Relaxed structures: InAl2GaP2Sb2

Superlattices of InAl2GaP2Sb2 and InAl2GaAs2Sb2 were built with (001) interfaces. Each has n planes of P and then n of As, and n was varied. Indices refer to the conventional cell of the ordered crystal (P1). Each stands free: its atoms and lattice relaxed, so the two kinds of layer share one in-plane lattice. The two pure crystals are given unstrained, in the same structure.

InAl2GaP2Sb2 (P1), relaxed in HSE06 (VASP):
8
Lattice="6.5418 -2.9496 -0.0015 6.5444 2.9554 0.0003 -2.6176 0.0004 5.3054" pbc="T T T"
Sb 11.051 0.079 0.696
Al 2.518 1.464 1.524
P 7.219 -0.061 2.083
Al 5.234 -1.251 2.648
P 3.25 -0.061 3.22
Ga 7.947 1.466 3.792
Sb -0.58 0.074 4.604
In 3.929 1.268 5.302

InAl2GaAsPSb2 (P1), 1 + 1 superlattice, relaxed in HSE06 (VASP):
8
Lattice="0.0045 -5.9584 0.0063 -5.9653 0.0034 0.0044 2.9283 -2.9714 -5.9301" pbc="T T T"
As -1.454 -5.883 -4.382
Sb 1.385 -3.048 -4.395
Al -2.823 -4.414 -2.932
Ga -0.206 -1.51 -2.94
Sb -4.423 -6.025 -1.522
P -1.576 -2.911 -1.539
In -0.035 -4.289 -0.014
Al -2.948 -1.676 -0.03

InAl2GaAsPSb2 (P1), 1 + 1 superlattice, relaxed in PBEsol (VASP):
8
Lattice="0.0048 -5.9501 0.0051 -5.9575 0.0037 0.005 2.9252 -2.9685 -5.9213" pbc="T T T"
As -1.449 -5.881 -4.373
Sb 1.381 -3.039 -4.386
Al -2.815 -4.406 -2.926
Ga -0.208 -1.51 -2.934
Sb -4.424 -6.019 -1.522
P -1.566 -2.905 -1.54
In -0.036 -4.279 -0.015
Al -2.941 -1.679 -0.032

InAl2GaAsPSb2 (P1), 1 + 1 superlattice, relaxed in r2SCAN (VASP):
8
Lattice="0.0046 -5.9656 0.0067 -5.9729 0.0035 0.0031 2.9308 -2.9746 -5.9356" pbc="T T T"
As -1.454 -5.89 -4.384
Sb 1.383 -3.051 -4.398
Al -2.823 -4.418 -2.936
Ga -0.206 -1.511 -2.942
Sb -4.43 -6.034 -1.524
P -1.579 -2.912 -1.544
In -0.037 -4.292 -0.014
Al -2.952 -1.683 -0.031

InAl2GaAsPSb2 (P1), 2 + 2 superlattice, relaxed in HSE06 (VASP):
16
Lattice="0.0008 -5.9496 0.0012 -5.9579 -0.0003 0.0049 -0.1122 0.0091 -11.8433" pbc="T T T"
As -4.488 -2.902 -10.332
Sb -1.653 -0.069 -10.335
Ga -3.217 -4.451 -8.877
Al -5.879 -1.477 -8.879
As -4.618 -5.883 -7.424
Sb -1.496 -3.047 -7.427
Al -0.091 -4.645 -5.859
In -3.009 -1.305 -5.872
Sb -4.576 -3.039 -4.365
P -1.463 -5.88 -4.348
Al -2.798 -4.442 -2.959
Ga -0.222 -1.466 -2.96
P -1.573 -2.908 -1.57
Sb -4.419 -0.064 -1.548
Al -2.949 -1.674 -0.061
In -0.032 -4.282 -0.044

InAl2GaAsPSb2 (P1), 2 + 2 superlattice, relaxed in PBEsol (VASP):
16
Lattice="0.0009 -5.9499 0.0002 -5.9591 -0.0002 0.0055 -0.1109 0.007 -11.8404" pbc="T T T"
As -4.484 -2.907 -10.328
Sb -1.657 -0.064 -10.331
Ga -3.221 -4.451 -8.875
Al -5.876 -1.477 -8.877
As -4.613 -5.881 -7.423
Sb -1.501 -3.054 -7.427
Al -0.092 -4.655 -5.853
In -3.006 -1.303 -5.869
Sb -4.58 -3.033 -4.361
P -1.462 -5.889 -4.341
Al -2.793 -4.442 -2.959
Ga -0.225 -1.467 -2.959
P -1.565 -2.905 -1.577
Sb -4.428 -0.066 -1.55
Al -2.946 -1.68 -0.066
In -0.034 -4.277 -0.046

InAl2GaAsPSb2 (P1), 2 + 2 superlattice, relaxed in r2SCAN (VASP):
16
Lattice="0.0008 -5.9645 0.0014 -5.974 -0.0003 0.0035 -0.1153 0.0095 -11.8737" pbc="T T T"
As -4.499 -2.907 -10.356
Sb -1.663 -0.066 -10.36
Ga -3.232 -4.461 -8.901
Al -5.893 -1.48 -8.903
As -4.635 -5.895 -7.447
Sb -1.506 -3.059 -7.449
Al -0.094 -4.662 -5.873
In -3.018 -1.303 -5.887
P -1.463 -5.895 -4.354
Sb -4.591 -3.046 -4.377
Al -2.801 -4.453 -2.967
Ga -0.223 -1.473 -2.967
P -1.579 -2.911 -1.579
Sb -4.434 -0.068 -1.554
Al -2.956 -1.683 -0.062
In -0.032 -4.289 -0.044

InAl2GaAs2Sb2 (P1), relaxed in PBEsol (VASP):
8
Lattice="6.6817 -3.0014 0.0029 6.6834 3.0052 0.0041 -2.67 0.0002 5.3856" pbc="T T T"
Sb 11.289 0.076 0.707
Al 2.604 1.493 1.486
As 7.374 -0.058 2.117
Al 5.348 -1.342 2.693
As 3.319 -0.066 3.28
Ga 8.085 1.495 3.919
Sb -0.588 0.065 4.674
In 4.015 1.356 5.387

InAl2GaAs2Sb2 (P1), relaxed in r2SCAN (VASP):
8
Lattice="6.6942 -3.0071 0.0038 6.6969 3.0129 0.0053 -2.6744 0.0002 5.3982" pbc="T T T"
Sb 11.309 0.079 0.715
Al 2.609 1.497 1.492
As 7.388 -0.064 2.125
Al 5.358 -1.344 2.701
As 3.329 -0.065 3.283
Ga 8.103 1.5 3.928
Sb -0.589 0.07 4.685
In 4.024 1.36 5.401
